Triclinic Sr3CaAl4O10 from first principles

This crystal was built from Ca2Al2O5 (Ima2) by replacing 75% of the Ca by Sr in an ordered pattern.

Method
The geometry is from HSE06 (VASP, 520 eV cutoff). Single-point runs followed with the hybrid TPSSh (VASP). Values from r2SCAN (VASP) and the machine-learned potential SevenNet-0 follow a separate relaxation.

Computing times, on virtual CPUs of a shared AMD EPYC server
Method | k-points | One run
HSE06 (VASP) | 3×3×3 | 32 min on 16 CPUs
r2SCAN (VASP) | 4×4×4 | 3.3 min on 6 CPUs
TPSSh (VASP) | 2×2×2 | 3 min on 12 CPUs
SevenNet-0 | n/a | under 1 s on 1 CPU
One run is the wall time to compute the 18-atom cell from scratch, at fixed geometry with those k-points, plus any analysis of its bands, orbitals and charges, which differs between methods. Semilocal runs correct the energies, forces and stresses of HSE06 (VASP) for a coarse k-mesh, and a single run's time leaves them out.

TPSSh is a global hybrid on the meta-GGA TPSS. The HSE06 k-mesh is coarse, which can put its gap about 0.05 eV off.

Structure
The crystal is triclinic (P1). Its primitive cell in fractional coordinates:
a, b, c = 5.312, 5.447, 8.58 Å; α, β, γ = 71.03°, 71.79°, 89.86°
O 0.6003 0.8836 0.5228
O 0.1055 0.0971 0.5031
O 0.2586 0.7587 0.9778
O 0.246 0.2524 0.0019
O 0.7415 0.247 0.0035
O 0.7527 0.7616 0.9781
O 0.6312 0.197 0.7174
O 0.3316 0.7936 0.3061
O 0.8242 0.3922 0.2993
O 0.1129 0.6032 0.724
Al 0.5101 0.0176 0.9702
Al 0.0061 0.5124 0.973
Al 0.2803 0.8198 0.5097
Al 0.7803 0.1693 0.507
Sr 0.1128 0.129 0.7736
Sr 0.884 0.8727 0.2241
Sr 0.386 0.4041 0.2196
Ca 0.6051 0.5889 0.7887

Sr has 8 O at 2.40 to 2.84 Å; Ca has 7 O at 2.33 to 2.57 Å.

Properties
Method | Band gap (eV) | Formation energy (eV/atom) | Volume per atom (Å³) | Harmonic-mean electron mass (m_e)
HSE06 | 4.93 | −3.089 | 12.31 | n/a
r2SCAN | 3.86 | −3.280 | 12.30 | 0.452
SevenNet-0 | n/a | −2.995 | 12.72 | n/a
TPSSh | 4.34 | n/a | n/a | n/a

In HSE06 the gap is direct; the valence edge is mainly O p; the conduction edge is mainly O s and Al s.